Relaxed structures: In2Ga2AlSb5

The Al and In atoms of In2Ga2AlSb5 were arranged in different patterns on the sites that they share. All patterns used one cell of 20 atoms with 6 of these sites, and the atoms and the lattice relaxed.

In2Ga2AlSb5 (I-4m2), relaxed in HSE06 (VASP):
{"group": "I-4m2", "cell": {"a": 4.453, "c": 31.619}, "sites": [["Al", "2b", 0, 0, 0.5], ["Ga", "4e", 0, 0, 0.2975], ["In", "4e", 0, 0, 0.1014], ["Sb", "2c", 0, 0.5, 0.25], ["Sb", "4f", 0, 0.5, 0.0474], ["Sb", "4f", 0, 0.5, 0.6553]]}

In2Ga2AlSb5 (C2221), relaxed in HSE06 (VASP):
{"group": "C222_1", "cell": {"a": 6.302, "b": 31.571, "c": 6.302}, "sites": [["Al", "4b", 0, 0.355, 0.75], ["Ga", "4b", 0, 0.048, 0.25], ["Ga", "4b", 0, 0.453, 0.25], ["In", "4b", 0, 0.1466, 0.75], ["In", "4b", 0, 0.2502, 0.25], ["Sb", "4a", 0.2465, 0, 0], ["Sb", "8c", 0.2384, 0.3038, 0.5126], ["Sb", "8c", 0.2416, 0.405, 0.9932]]}

In2Ga2AlSb5 (C2), relaxed in PBEsol (VASP) (doubtful: it relaxed to a cell whose proportions differ from the given one's by over 8%):
{"group": "C2", "cell": {"a": 6.283, "b": 31.458, "c": 6.283, "beta": 90.03}, "sites": [["Al", "2a", 0, 0.1036, 0], ["Al", "2a", 0, 0.5018, 0], ["Ga", "2a", 0, 0.2961, 0], ["Ga", "2a", 0, 0.701, 0], ["Ga", "2b", 0, 0.2019, 0.5], ["Ga", "2b", 0, 0.7962, 0.5], ["In", "2a", 0, 0.8981, 0], ["In", "2b", 0, 0.0017, 0.5], ["In", "2b", 0, 0.3965, 0.5], ["In", "2b", 0, 0.6029, 0.5], ["Sb", "4c", 0.2381, 0.4512, 0.7567], ["Sb", "4c", 0.2403, 0.1542, 0.2437], ["Sb", "4c", 0.2478, 0.8433, 0.7504], ["Sb", "4c", 0.2485, 0.7488, 0.2508], ["Sb", "4c", 0.2494, 0.0525, 0.769]]}

In2Ga2AlSb5 (C2), relaxed in r2SCAN (VASP):
{"group": "C2", "cell": {"a": 6.305, "b": 31.589, "c": 6.309, "beta": 90.03}, "sites": [["Al", "2a", 0, 0.1035, 0], ["Al", "2a", 0, 0.5019, 0], ["Ga", "2a", 0, 0.2961, 0], ["Ga", "2a", 0, 0.701, 0], ["Ga", "2b", 0, 0.2017, 0.5], ["Ga", "2b", 0, 0.7963, 0.5], ["In", "2a", 0, 0.8981, 0], ["In", "2b", 0, 0.0018, 0.5], ["In", "2b", 0, 0.3966, 0.5], ["In", "2b", 0, 0.603, 0.5], ["Sb", "4c", 0.2377, 0.4514, 0.7573], ["Sb", "4c", 0.2398, 0.1541, 0.2432], ["Sb", "4c", 0.248, 0.8433, 0.7503], ["Sb", "4c", 0.2483, 0.7488, 0.2511], ["Sb", "4c", 0.2495, 0.0526, 0.7696]]}

In2Ga2AlSb5 (C222), relaxed in HSE06 (VASP):
{"group": "C222", "cell": {"a": 6.3, "b": 31.57, "c": 6.3}, "sites": [["Al", "4h", 0, 0.396, 0.5], ["Ga", "4g", 0, 0.2981, 0], ["Ga", "4h", 0, 0.2031, 0.5], ["In", "2b", 0, 0.5, 0], ["In", "2d", 0, 0, 0.5], ["In", "4g", 0, 0.1047, 0], ["Sb", "4k", 0.25, 0.25, 0.7545], ["Sb", "8l", 0.2414, 0.3449, 0.2605], ["Sb", "8l", 0.2418, 0.4461, 0.7421]]}

In2Ga2AlSb5 (C222), relaxed in PBEsol (VASP) (doubtful: it relaxed to a cell whose proportions differ from the given one's by over 8%):
{"group": "C222", "cell": {"a": 6.284, "b": 31.458, "c": 6.283}, "sites": [["Al", "4h", 0, 0.3959, 0.5], ["Ga", "4g", 0, 0.298, 0], ["Ga", "4h", 0, 0.2033, 0.5], ["In", "2b", 0, 0.5, 0], ["In", "2d", 0, 0, 0.5], ["In", "4g", 0, 0.1049, 0], ["Sb", "4k", 0.25, 0.25, 0.7545], ["Sb", "8l", 0.2417, 0.3446, 0.2605], ["Sb", "8l", 0.2421, 0.4461, 0.7425]]}

In2Ga2AlSb5 (C222), relaxed in r2SCAN (VASP):
{"group": "C222", "cell": {"a": 6.308, "b": 31.598, "c": 6.31}, "sites": [["Al", "4h", 0, 0.3958, 0.5], ["Ga", "4g", 0, 0.2979, 0], ["Ga", "4h", 0, 0.2032, 0.5], ["In", "2b", 0, 0.5, 0], ["In", "2d", 0, 0, 0.5], ["In", "4g", 0, 0.1049, 0], ["Sb", "4k", 0.25, 0.25, 0.7542], ["Sb", "8l", 0.2412, 0.3447, 0.2604], ["Sb", "8l", 0.2417, 0.446, 0.742]]}
